Relaxed structures: Ge2SSe

One point defect at a time was put into Ge2SSe: Ge vacancy (site 2 of 2); S-on-Se antisite; Ge interstitial. The perfect cell has 36 atoms. Its lattice was held, and the atoms relaxed.

A neutral Ge vacancy (site 2 of 2) in Ge2SSe (Cm), 36-atom cell, relaxed in PBEsol (GPAW):
35
Lattice="-1.3213 5.7598 -6.254 1.3213 5.7598 6.254 8.8686 0 -6.4063" pbc="T T T"
Ge 7.568 5.76 -12.55
S 5.546 5.76 -10.985
Ge 6.582 3.94 -9.491
Ge 6.582 7.579 -9.491
Se 7.82 5.76 -7.994
Se 7.875 1.905 -7.892
Se 7.875 9.615 -7.892
Se 4.48 3.841 -7.832
Se 1.053 5.76 -7.798
Se 4.48 7.679 -7.832
Ge 5.459 1.953 -6.27
Ge 5.629 5.76 -6.311
Ge 5.459 9.566 -6.27
Ge 2.032 3.808 -6.233
S 3.465 1.929 -4.686
S 6.859 3.873 -4.749
S 6.859 7.647 -4.749
S 3.465 9.591 -4.686
S 3.548 5.76 -4.644
Ge 4.424 3.907 -3.274
Ge 7.81 5.76 -3.348
Ge 4.424 7.613 -3.274
Se 5.8 5.76 -1.581
Se 2.407 3.843 -1.534
Se 2.407 7.677 -1.534
Ge 3.353 1.952 0.021
Ge 3.381 5.76 -0.014
Ge 0.028 3.801 0.088
Ge 0.028 7.718 0.088
S 1.269 2.093 1.519
S 1.269 9.427 1.519
S 1.389 5.76 1.61
Ge 2.324 3.825 3.016
Ge 5.751 5.76 3.014
Ge 2.324 7.694 3.016

A neutral S-on-Se antisite in Ge2SSe (Cm), 36-atom cell, relaxed in PBEsol (GPAW):
36
Lattice="-1.3213 5.7598 -6.254 1.3213 5.7598 6.254 8.8686 0 -6.4063" pbc="T T T"
Ge 7.547 5.76 -12.591
S 5.547 5.76 -10.986
Se 7.869 1.929 -7.896
S 7.916 5.76 -7.881
Se 7.869 9.59 -7.896
Se 4.473 3.842 -7.836
Se 1.075 5.76 -7.791
Se 4.473 7.678 -7.836
Ge 8.851 3.9 -6.391
Ge 8.851 7.619 -6.391
Ge 5.472 1.92 -6.29
Ge 5.47 5.76 -6.299
Ge 5.472 9.6 -6.29
Ge 2.065 3.843 -6.237
Ge 2.065 7.676 -6.237
S 3.467 1.922 -4.683
S 6.877 3.827 -4.723
S 3.487 5.76 -4.699
S 6.877 7.693 -4.723
S 3.467 9.598 -4.683
S 0.047 3.837 -4.63
S 0.047 7.683 -4.63
Ge 7.846 1.921 -3.321
Ge 4.438 3.843 -3.281
Ge 7.838 5.76 -3.317
Ge 4.438 7.677 -3.281
Ge 7.846 9.599 -3.321
Ge 0.96 5.76 -3.159
Se 5.793 5.76 -1.587
Se 2.398 3.839 -1.542
Se 2.398 7.681 -1.542
Ge 3.399 5.76 0.008
S 1.38 5.76 1.611
Ge 2.348 3.834 3.024
Ge 5.757 5.76 2.986
Ge 2.348 7.685 3.024

A neutral Ge interstitial in Ge2SSe (Cm), 36-atom cell, relaxed in PBEsol (GPAW):
37
Lattice="-1.3213 5.7598 -6.254 1.3213 5.7598 6.254 8.8686 0 -6.4063" pbc="T T T"
S 5.575 5.811 -10.982
Ge 6.65 4.201 -9.425
Se 4.483 7.68 -7.908
Se 8.048 1.92 -7.719
Se 1.162 5.758 -7.75
Se 7.996 5.821 -7.727
Se 7.996 9.539 -7.727
Ge 5.64 1.92 -6.381
Ge 5.504 5.708 -6.362
Ge 2.232 3.875 -6.153
Ge 2.187 7.68 -6.217
Ge -1.115 5.782 -6.097
S 6.04 7.68 -5.007
S 3.531 1.92 -4.665
S 6.896 3.789 -4.728
S 3.418 5.695 -4.687
S 3.418 9.664 -4.687
S 0.32 3.89 -4.563
S 0.157 7.68 -4.579
Ge 8.138 7.68 -4.172
Ge 4.522 0.018 -3.284
Ge 7.921 1.92 -3.326
Ge 4.522 3.822 -3.284
Ge 1.285 1.92 -3.18
Ge 7.971 5.399 -3.171
Ge 1.251 5.754 -3.2
Ge 4.418 7.68 -3.191
Ge 1.251 9.605 -3.2
Se 5.822 5.866 -1.754
Se 5.822 9.494 -1.754
Se 2.483 3.841 -1.496
Se 2.4 7.68 -1.4
Ge 6.825 3.892 -0.108
Ge 0.273 7.68 -0.039
Ge 3.553 5.724 0.101
Ge 0.206 3.817 0.157
S 1.641 5.71 1.691
